Relaxed structures from a DFT study of Re on Al's site in AlN (P63mc); neutral

They can include metastable forms, forms that only their symmetry keeps from distorting, and reference structures, such as a clean host or a free molecule. Many lattices were held, and may come from another functional.

A supercell with the defect (35 Al, 36 N and 1 Re atoms), relaxed in r2SCAN:
72
Lattice="9.3154 0 0 4.6577 8.0673 0 0 0 9.952" pbc="T T T"
Al 3.144 1.796 0.044
Al 6.169 1.796 0.044
Al 4.657 4.482 0.007
Al 7.739 4.515 0.044
Al 10.89 4.515 0.044
Al 6.226 7.134 0.044
Al 12.403 7.134 0.044
Al 9.314 7.171 0.005
N 9.314 1.793 1.843
N 3.111 1.795 1.926
N 6.202 1.795 1.926
N 4.657 4.482 1.902
N 7.756 4.486 1.926
N 10.872 4.487 1.926
N 6.211 7.164 1.926
N 9.314 7.171 1.904
N 12.418 7.163 1.926
Al 1.531 0.908 2.47
Al 4.657 0.889 2.51
Al 7.782 0.908 2.47
Al 3.108 3.588 2.506
Al 6.205 3.588 2.506
Al 9.314 3.562 2.469
Al 4.657 6.27 2.506
Al 7.768 6.278 2.51
Al 10.861 6.278 2.51
N 1.542 0.902 4.394
N 4.657 0.89 4.399
N 7.772 0.902 4.394
N 3.11 3.589 4.396
N 6.203 3.589 4.396
N 9.314 3.574 4.394
N 4.657 6.268 4.396
N 7.767 6.278 4.399
N 10.862 6.278 4.399
Al 3.105 1.795 4.972
Al 6.208 1.795 4.972
Al 9.314 1.793 5.005
Al 4.657 4.482 4.997
Al 7.759 4.482 4.972
Al 10.87 4.482 4.972
Al 6.208 7.169 4.972
Al 9.314 7.171 4.996
Al 12.421 7.169 4.972
N 3.114 1.8 6.863
N 6.2 1.8 6.863
N 4.657 4.482 6.897
N 7.751 4.487 6.863
N 10.878 4.486 6.863
N 6.208 7.159 6.863
N 9.314 7.171 6.895
N 12.421 7.159 6.863
N 9.314 1.793 6.961
Al 1.595 0.871 7.453
Al 4.657 0.902 7.472
Al 7.719 0.872 7.453
Al 3.099 3.582 7.47
Al 6.214 3.583 7.47
Al 9.314 3.635 7.453
Al 4.657 6.28 7.47
Al 7.757 6.272 7.472
Al 10.872 6.272 7.472
N 1.719 0.8 9.331
N 7.595 0.8 9.331
N 9.314 3.779 9.331
N 4.657 0.899 9.371
N 3.098 3.582 9.378
N 6.216 3.581 9.378
N 4.657 6.282 9.378
N 7.76 6.273 9.371
N 10.869 6.273 9.371
Re 9.314 1.793 9.549

A supercell with the defect (95 Al, 96 N and 1 Re atoms), relaxed in r2SCAN:
192
Lattice="12.4205 0 0 6.2102 10.7565 0 0 0 14.928" pbc="T T T"
Al 3.158 1.797 0.04
Al 6.21 1.794 0.016
Al 9.261 1.797 0.04
Al 4.661 4.484 0.011
Al 7.76 4.484 0.011
Al 10.838 4.527 0.039
Al 14.003 4.526 0.04
Al 6.21 7.167 0.011
Al 9.315 7.171 0.015
Al 12.42 7.173 0.01
Al 15.526 7.17 0.016
Al 7.787 9.812 0.039
Al 17.055 9.811 0.04
Al 10.87 9.858 0.01
Al 13.97 9.858 0.01
N 12.42 1.792 1.838
N 3.116 1.797 1.921
N 6.21 1.792 1.914
N 9.303 1.796 1.921
N 4.658 4.482 1.91
N 7.761 4.482 1.91
N 10.858 4.49 1.921
N 13.982 4.489 1.921
N 6.21 7.169 1.91
N 9.315 7.171 1.914
N 12.42 7.17 1.91
N 15.525 7.17 1.915
N 7.765 9.847 1.921
N 17.075 9.847 1.921
N 10.867 9.86 1.91
N 13.973 9.86 1.91
Al 1.537 0.905 2.459
Al 4.661 0.893 2.509
Al 7.76 0.893 2.509
Al 10.883 0.905 2.46
Al 3.108 3.587 2.509
Al 6.21 3.586 2.501
Al 9.313 3.587 2.509
Al 12.421 3.567 2.459
Al 4.658 6.275 2.501
Al 7.763 6.275 2.501
Al 10.869 6.278 2.509
Al 13.972 6.278 2.509
Al 6.21 8.961 2.509
Al 9.319 8.963 2.509
Al 12.42 8.964 2.498
Al 15.522 8.963 2.509
N 1.549 0.899 4.377
N 4.659 0.895 4.403
N 7.762 0.895 4.403
N 10.872 0.899 4.377
N 3.107 3.587 4.404
N 6.211 3.586 4.398
N 9.315 3.587 4.404
N 12.421 3.581 4.377
N 4.659 6.275 4.398
N 7.763 6.275 4.398
N 10.869 6.276 4.403
N 13.973 6.276 4.403
N 6.211 8.963 4.404
N 9.317 8.964 4.403
N 12.421 8.964 4.396
N 15.524 8.964 4.403
Al 3.099 1.79 4.98
Al 6.21 1.794 4.989
Al 9.321 1.79 4.98
Al 12.42 1.793 4.975
Al 4.659 4.482 4.988
Al 7.762 4.482 4.988
Al 10.874 4.478 4.98
Al 13.967 4.478 4.98
Al 6.21 7.17 4.988
Al 9.314 7.17 4.989
Al 12.42 7.173 4.989
Al 15.527 7.17 4.989
Al 7.762 9.867 4.98
Al 10.87 9.859 4.989
Al 13.971 9.859 4.989
Al 17.078 9.867 4.98
N 3.101 1.79 6.883
N 6.21 1.794 6.885
N 9.319 1.79 6.883
N 12.42 1.792 6.88
N 4.658 4.482 6.884
N 7.761 4.482 6.884
N 10.872 4.479 6.883
N 13.968 4.48 6.883
N 6.21 7.169 6.884
N 9.314 7.17 6.885
N 12.42 7.172 6.885
N 15.526 7.17 6.885
N 7.763 9.864 6.883
N 10.869 9.859 6.885
N 13.971 9.859 6.885
N 17.077 9.864 6.883
Al 1.549 0.899 7.477
Al 4.657 0.896 7.469
Al 7.763 0.896 7.469
Al 10.872 0.899 7.477
Al 3.105 3.585 7.465
Al 6.21 3.586 7.475
Al 9.315 3.586 7.465
Al 12.42 3.581 7.478
Al 4.658 6.274 7.474
Al 7.762 6.274 7.474
Al 10.869 6.275 7.469
Al 13.972 6.275 7.469
Al 6.21 8.964 7.465
Al 9.316 8.964 7.469
Al 12.42 8.964 7.476
Al 15.525 8.964 7.469
N 1.547 0.9 9.386
N 4.659 0.895 9.366
N 7.762 0.895 9.366
N 10.874 0.9 9.386
N 3.109 3.588 9.362
N 6.211 3.587 9.373
N 9.313 3.588 9.362
N 12.421 3.579 9.386
N 4.659 6.275 9.372
N 7.763 6.275 9.372
N 10.869 6.277 9.366
N 13.973 6.277 9.366
N 6.211 8.961 9.362
N 9.317 8.964 9.366
N 12.421 8.964 9.374
N 15.524 8.964 9.366
Al 3.111 1.797 9.952
Al 6.21 1.793 9.957
Al 9.309 1.797 9.952
Al 12.42 1.793 9.989
Al 4.658 4.482 9.961
Al 7.763 4.482 9.961
Al 10.861 4.485 9.952
Al 13.98 4.485 9.952
Al 6.21 7.171 9.961
Al 9.316 7.171 9.957
Al 12.42 7.17 9.96
Al 15.525 7.171 9.957
Al 7.762 9.852 9.952
Al 10.867 9.86 9.96
Al 13.973 9.86 9.96
Al 17.079 9.852 9.952
N 3.118 1.8 11.842
N 9.301 1.8 11.842
N 10.854 4.489 11.843
N 13.986 4.489 11.843
N 7.762 9.844 11.843
N 17.077 9.844 11.842
N 6.21 1.794 11.854
N 12.42 1.792 11.94
N 4.657 4.482 11.862
N 7.762 4.482 11.862
N 6.21 7.171 11.862
N 9.314 7.17 11.855
N 12.42 7.169 11.86
N 15.526 7.17 11.854
N 10.866 9.86 11.86
N 13.973 9.86 11.86
Al 1.597 0.871 12.433
Al 4.662 0.898 12.448
Al 7.758 0.898 12.448
Al 10.823 0.87 12.431
Al 3.103 3.584 12.448
Al 6.21 3.585 12.447
Al 9.317 3.584 12.448
Al 12.421 3.637 12.433
Al 4.657 6.275 12.447
Al 7.763 6.275 12.447
Al 10.864 6.278 12.448
Al 13.977 6.278 12.448
Al 6.21 8.966 12.448
Al 9.316 8.959 12.448
Al 12.42 8.964 12.45
Al 15.525 8.959 12.448
N 1.726 0.797 14.31
N 10.695 0.797 14.309
N 4.68 0.895 14.346
N 7.741 0.895 14.346
N 6.211 3.586 14.349
N 12.421 3.786 14.31
N 4.658 6.275 14.349
N 7.764 6.275 14.349
N 10.858 6.294 14.346
N 13.983 6.295 14.346
N 9.328 8.946 14.346
N 15.514 8.946 14.346
N 12.421 8.964 14.348
N 3.102 3.584 14.353
N 9.32 3.584 14.353
N 6.211 8.969 14.353
Re 12.42 1.792 14.527

A supercell with the defect (35 Al, 36 N and 1 Re atoms), relaxed in HSE06 with r2SCAN's correction to the forces for the k-mesh:
72
Lattice="9.3133 0 0 4.6567 8.0656 0 0 0 9.9491" pbc="T T T"
Al 3.143 1.795 0.044
Al 6.171 1.795 0.044
Al 4.657 4.481 0.007
Al 7.739 4.513 0.044
Al 10.887 4.513 0.044
Al 6.226 7.135 0.044
Al 12.401 7.135 0.044
Al 9.314 7.17 0.005
N 9.311 1.79 1.84
N 3.108 1.792 1.927
N 6.2 1.792 1.927
N 4.654 4.478 1.902
N 7.753 4.483 1.927
N 10.868 4.483 1.927
N 6.208 7.161 1.927
N 9.311 7.167 1.904
N 12.414 7.161 1.927
Al 1.529 0.909 2.47
Al 4.656 0.889 2.509
Al 7.783 0.909 2.47
Al 3.108 3.587 2.505
Al 6.204 3.587 2.505
Al 9.313 3.558 2.47
Al 4.656 6.268 2.505
Al 7.767 6.277 2.509
Al 10.859 6.277 2.509
N 1.544 0.905 4.397
N 4.659 0.892 4.398
N 7.774 0.905 4.397
N 3.113 3.59 4.395
N 6.205 3.59 4.395
N 9.316 3.574 4.397
N 4.659 6.269 4.395
N 7.769 6.279 4.398
N 10.863 6.279 4.398
Al 3.106 1.795 4.97
Al 6.208 1.795 4.97
Al 9.314 1.793 5.009
Al 4.657 4.481 4.996
Al 7.758 4.481 4.97
Al 10.869 4.481 4.97
Al 6.207 7.167 4.97
Al 9.313 7.17 4.995
Al 12.419 7.167 4.97
N 3.112 1.797 6.861
N 6.196 1.798 6.861
N 4.654 4.479 6.896
N 7.747 4.484 6.861
N 10.875 4.484 6.861
N 6.205 7.154 6.861
N 9.311 7.167 6.893
N 12.417 7.155 6.861
N 9.311 1.79 6.976
Al 1.599 0.869 7.451
Al 4.656 0.902 7.471
Al 7.714 0.869 7.451
Al 3.1 3.582 7.469
Al 6.213 3.582 7.469
Al 9.313 3.638 7.451
Al 4.656 6.278 7.469
Al 7.756 6.27 7.471
Al 10.87 6.27 7.471
N 1.715 0.805 9.328
N 7.604 0.806 9.329
N 9.315 3.773 9.328
N 4.659 0.901 9.369
N 3.1 3.583 9.376
N 6.218 3.583 9.376
N 4.659 6.283 9.376
N 7.761 6.274 9.369
N 10.87 6.274 9.369
Re 9.314 1.793 9.557

A supercell with the defect (35 Al, 36 N and 1 Re atoms), relaxed in PBEsol with r2SCAN's correction to the forces for the k-mesh:
72
Lattice="9.3391 0 0 4.6695 8.0879 0 0 0 9.9644" pbc="T T T"
Al 3.152 1.804 0.049
Al 6.187 1.804 0.049
Al 4.67 4.494 0.006
Al 7.758 4.524 0.049
Al 10.921 4.524 0.049
Al 6.241 7.153 0.048
Al 9.339 7.19 0.006
Al 12.438 7.152 0.049
N 9.336 1.795 1.797
N 3.118 1.799 1.934
N 6.215 1.798 1.935
N 4.667 4.491 1.906
N 7.773 4.496 1.934
N 10.899 4.496 1.934
N 6.224 7.179 1.934
N 9.336 7.187 1.909
N 12.449 7.178 1.934
Al 1.532 0.912 2.464
Al 4.669 0.89 2.516
Al 7.806 0.912 2.464
Al 3.118 3.598 2.513
Al 6.22 3.598 2.512
Al 9.339 3.567 2.464
Al 4.669 6.284 2.512
Al 7.789 6.294 2.516
Al 10.888 6.294 2.516
N 1.546 0.909 4.394
N 4.672 0.894 4.408
N 7.798 0.909 4.394
N 3.123 3.601 4.405
N 6.222 3.601 4.405
N 9.342 3.581 4.394
N 4.672 6.285 4.405
N 7.791 6.296 4.408
N 10.892 6.296 4.408
Al 3.113 1.8 4.976
Al 6.226 1.8 4.976
Al 9.339 1.798 5.016
Al 4.67 4.494 5.009
Al 7.781 4.492 4.976
Al 10.898 4.492 4.976
Al 6.224 7.189 4.976
Al 9.339 7.189 5.006
Al 12.454 7.189 4.976
N 3.119 1.801 6.873
N 6.214 1.802 6.872
N 4.667 4.491 6.912
N 7.77 4.495 6.873
N 10.903 4.495 6.873
N 6.222 7.176 6.873
N 9.336 7.186 6.908
N 12.45 7.176 6.873
N 9.336 1.795 6.972
Al 1.598 0.874 7.464
Al 4.669 0.904 7.481
Al 7.74 0.874 7.464
Al 3.106 3.59 7.48
Al 6.233 3.59 7.48
Al 9.339 3.642 7.464
Al 4.669 6.298 7.48
Al 7.777 6.287 7.482
Al 10.9 6.287 7.481
N 1.716 0.811 9.351
N 7.627 0.81 9.352
N 4.672 0.904 9.384
N 3.109 3.593 9.392
N 6.236 3.593 9.392
N 9.342 3.778 9.352
N 4.672 6.301 9.392
N 7.783 6.292 9.385
N 10.901 6.291 9.385
Re 9.339 1.797 9.54
